Relaxed structures: Fe3Co2Ni5

In Fe3Co2Ni5, every Co atom was replaced by Mn, Ir or Pt. Each began in the structure of Fe3Co2Ni5, and the atoms and the lattice relaxed within its symmetry.

Fe3Ir2Ni5 (P3m1), held on the lattice of Fe3Co2Ni5, spin-polarized, relaxed in PBEsol (VASP):
{"group": "P3m1", "cell": {"a": 2.459, "c": 20.176}, "sites": [["Fe", "1c", "2/3", "1/3", 0.4464], ["Fe", "1c", "2/3", "1/3", 0.6558], ["Fe", "1c", "2/3", "1/3", 0.8504], ["Ir", "1a", 0, 0, 0.1487], ["Ir", "1a", 0, 0, 0.5515], ["Ni", "1a", 0, 0, 0.351], ["Ni", "1a", 0, 0, 0.7525], ["Ni", "1a", 0, 0, 0.9464], ["Ni", "1c", "2/3", "1/3", 0.0439], ["Ni", "1c", "2/3", "1/3", 0.2535]]}
